Tetragonal Gd4BiSbC4 from first principles

This crystal was modelled from Gd2BiO2 (I4/mmm) by making a 1 + 1 superlattice of Bi and Sb (100) planes, then replacing O by C.

Method
We optimised the atoms and lattice with plane-wave PBEsol in our DFT code, keeping the symmetry. For comparison we relaxed it with the hybrid HSE06 (our DFT code).

Computing times, on virtual CPUs of a shared AMD EPYC server
Method | k-points | One run
PBEsol (our DFT code) | 9×9×3 | 86 s on 1 CPU
r2SCAN (our DFT code) | 9×9×3 | 92 s on 1 CPU
HSE06 (our DFT code) | 9×9×3 | 71 s on 16 CPUs
HISS (our DFT code) | 9×9×3 | 58 s on 16 CPUs
HSE06 (VASP) | 5×5×2 | not given
One run is the wall time to compute the 10-atom cell from scratch, at fixed geometry with those k-points, plus any analysis of its bands, orbitals and charges, which differs between methods.

The cell's proportions changed by 24% as it relaxed. A machine-learned potential finds that this structure, once disturbed, distorts and gains at least 687 meV per atom. The formation energy's elemental references include diamond-cubic C. PBEsol: Without U the 4f levels lie too near the Fermi level. HSE06: An open 4f shell can settle in one of several states, which need not be the lowest. HSE06 tends to make a metal's bands too wide and its moments too large, so a GGA is often nearer to measurement. The density of states is a broadened average over interpolated bands, and can be 20% or more from the value at the Fermi level itself. Bulk Gd4BiSbC4 was computed with parallel spins. At its relaxed geometry under PBEsol, the lower of two antiparallel starts ends within 15 meV per magnetic atom, so the true order is left open.

Structure
{"space_group": "P4/mmm (No. 123)", "abc_angstrom": [3.578, 3.578, 15.475], "angles": [90, 90, 90], "sites": [["C", "4i", 0, 0.5, 0.2462], ["Gd", "2g", 0, 0, 0.3443], ["Gd", "2h", 0.5, 0.5, 0.1472], ["Sb", "1a", 0, 0, 0], ["Bi", "1d", 0.5, 0.5, 0.5]]}

Stability
At 0 K, PBEsol finds it unstable, with imaginary vibration at the zone centre (down to 350i cm⁻¹). In PBEsol it is unstable against its elements.

Properties
Property | Method and value
Formation energy (eV/atom) | PBEsol gives 0.256, HSE06 gives 0.379
Spin moment per atom (μB) | PBEsol gives 2.77, HSE06 gives 2.80
Volume per atom (Å³) | PBEsol gives 19.81, HSE06 gives 20.69
Density of states at E_F (states/eV per atom) | PBEsol gives 0.37, HSE06 gives 0.26

It has no band gap in PBEsol. It has none in HSE06 or HISS either.